Sr2PdMgO4 (P4/mmm)

This crystal was modelled from Ba2PdHgO4 (P4/mmm; itself made from HgBa2CuO4 by substitution) by replacing Ba by Sr, then replacing Hg by Mg.

How was it computed?
The geometry is from PBEsol (VASP, 520 eV cutoff) under symmetry constraints. Values from the machine-learned potential SevenNet-0 follow a separate relaxation.

Computing times, on virtual CPUs of a shared server
Method | k-points | One run
PBEsol (VASP) | 10×10×4 | 3.6 min on 1 CPU
SevenNet-0 | n/a | under 1 s on 1 CPU
One run is the wall time to compute the 8-atom cell from scratch, at fixed geometry with those k-points, plus any analysis of its bands, orbitals and charges, which differs between methods.

A machine-learned potential finds that this structure, once disturbed, distorts and gains at least 248 meV per atom. The density of states is a broadened average over interpolated bands, and can be 20% or more from the value at the Fermi level itself.

Where are the atoms?
The crystal is tetragonal (P4/mmm). Its primitive cell in extended XYZ format, in Å:
8
Lattice="3.8681 0 0 0 3.8681 0 0 0 9.2463" pbc="T T T"
O 0 0 7.393
O 0 0 1.854
O 0 1.934 4.623
O 1.934 0 4.623
Pd 0 0 4.623
Sr 1.934 1.934 6.406
Sr 1.934 1.934 2.84
Mg 0 0 0

What does the calculation predict?
Property | PBEsol | SevenNet-0
Formation energy (eV/atom) | −1.781 | −1.747
Volume per atom (Å³) | 17.29 | 18.15
Density of states at E_F (states/eV per atom) | 0.43 | n/a

It has no band gap in PBEsol, and the states at the Fermi level are mainly Pd d and O p.

What is known of its stability?
At 0 K, SevenNet-0 finds it unstable, with imaginary vibration at the zone centre (down to 112i cm⁻¹).